Relaxed structures: In2O3

In In2O3, every In atom was replaced by Al, Ga or La. Each began in the structure of In2O3, and the atoms and the lattice relaxed within its symmetry.

In2O3 (Pnma), unstable to distortion according to a learned potential, relaxed in HSE06 (VASP):
{"group": "Pnma", "cell": {"a": 5.779, "b": 3.184, "c": 13.147}, "sites": [["In", "4c", 0.214, 0.25, 0.8172], ["In", "4c", 0.2391, 0.75, 0.5562], ["O", "4c", 0.0179, 0.25, 0.5882], ["O", "4c", 0.1144, 0.75, 0.9313], ["O", "4c", 0.1707, 0.25, 0.2242]]}

Al2O3 (Pnma), relaxed in HSE06 (VASP):
{"group": "Pnma", "cell": {"a": 5.361, "b": 2.797, "c": 14.947}, "sites": [["Al", "4c", 0.1813, 0.25, 0.1425], ["Al", "4c", 0.184, 0.75, 0.3402], ["O", "4c", 0.1283, 0.25, 0.2594], ["O", "4c", 0.1325, 0.75, 0.8945], ["O", "4c", 0.1369, 0.25, 0.6142]]}

Al2O3 (Pnma), relaxed in PBEsol (VASP):
{"group": "Pnma", "cell": {"a": 5.368, "b": 2.808, "c": 14.41}, "sites": [["Al", "4c", 0.188, 0.25, 0.1376], ["Al", "4c", 0.1912, 0.75, 0.3433], ["O", "4c", 0.127, 0.75, 0.901], ["O", "4c", 0.1289, 0.25, 0.6081], ["O", "4c", 0.1334, 0.25, 0.2595]]}

Ga2O3 (Pnma), relaxed in HSE06 (VASP):
{"group": "Pnma", "cell": {"a": 5.564, "b": 2.922, "c": 15.055}, "sites": [["Ga", "4c", 0.1921, 0.25, 0.1388], ["Ga", "4c", 0.1964, 0.75, 0.3429], ["O", "4c", 0.1237, 0.75, 0.9002], ["O", "4c", 0.1246, 0.25, 0.6083], ["O", "4c", 0.1352, 0.25, 0.2605]]}

Ga2O3 (Pnma), relaxed in PBEsol (VASP):
{"group": "Pnma", "cell": {"a": 5.547, "b": 2.925, "c": 14.554}, "sites": [["Ga", "4c", 0.1991, 0.25, 0.1346], ["Ga", "4c", 0.2037, 0.75, 0.3457], ["O", "4c", 0.1168, 0.25, 0.6018], ["O", "4c", 0.1186, 0.75, 0.9069], ["O", "4c", 0.1373, 0.25, 0.2607]]}

Ga2O3 (Pnma), relaxed in r2SCAN (VASP):
{"group": "Pnma", "cell": {"a": 5.575, "b": 2.922, "c": 14.206}, "sites": [["Ga", "4c", 0.1997, 0.25, 0.1298], ["Ga", "4c", 0.2047, 0.75, 0.3465], ["O", "4c", 0.1133, 0.25, 0.5992], ["O", "4c", 0.1183, 0.75, 0.9097], ["O", "4c", 0.1433, 0.25, 0.2594]]}
